Triclinic Cs6NiGe2O8 from first principles

Cs6NiGe2O8 was derived from Cs6NiSi2O8 (P-1) by replacing Si by Ge.

The geometry is from r2SCAN (VASP, 520 eV cutoff) under symmetry constraints. Single-point runs followed with the hybrid HSEsol (VASP) and LDA+U (Quantum ESPRESSO; U = 6.5 eV on Ni 3d with atomic projectors). Values from PBEsol (GPAW) follow a separate relaxation.

Computing times, on virtual CPUs of a shared Intel Xeon server
Method | k-points | One run
r2SCAN (VASP) | 3×3×3 | not given
r2SCAN (GPAW) | 3×3×3 | 11 min on 8 CPUs
PBEsol (GPAW) | 3×3×3 | 7 min on 6 CPUs
LDA+U (Quantum ESPRESSO) | 3×3×3 | not given
r2SCAN+rVV10 (VASP) | 3×3×3 | not given
HSEsol (VASP) | 2×2×2 | not given
One run is the wall time to compute the 17-atom cell from scratch, at fixed geometry with those k-points, plus any analysis of its bands, orbitals and charges, which differs between methods.

The properties listed below are for a state with no moment on Ni.

The crystal is triclinic (P-1). Its primitive cell in extended XYZ format, in Å:
17
Lattice="6.9486 -0.0138 0.0403 2.4964 6.7802 0.0872 0.2519 0.3923 8.1637" pbc="T T T"
O 8.121 3.295 2.289
O 7.364 5.22 4.21
O 1.576 3.863 6.003
O 3.777 2.054 1.491
O 8.302 6.745 6.591
O 2.333 1.938 4.082
O 5.92 5.105 6.8
O 1.395 0.413 1.7
Ge 7.469 5.316 6.007
Ge 2.228 1.843 2.284
Ni 1.374 3.586 4.125
Cs 3.147 4.761 0.209
Cs 5.696 1.596 3.851
Cs 6.55 2.398 8.082
Cs 6.675 5.687 1.471
Cs 3.022 1.472 6.82
Cs 4.001 5.563 4.44

Ge has 4 O at 1.75 to 1.81 Å.

Method | Band gap (eV) | Formation energy (eV/atom) | Volume per atom (Å³)
r2SCAN | 1.78 | −1.773 | 22.63
HSEsol | 3.96 | n/a | n/a
PBEsol | 1.24 | −1.622 | 22.10
LDA+U | 2.78 | n/a | n/a

In r2SCAN the gap is nearly direct; the valence edge is mainly Ni d; the conduction edge is mainly Ni d.

At 0 K, the machine-learned potential PET-OMat-S finds almost no stiffness against one strain.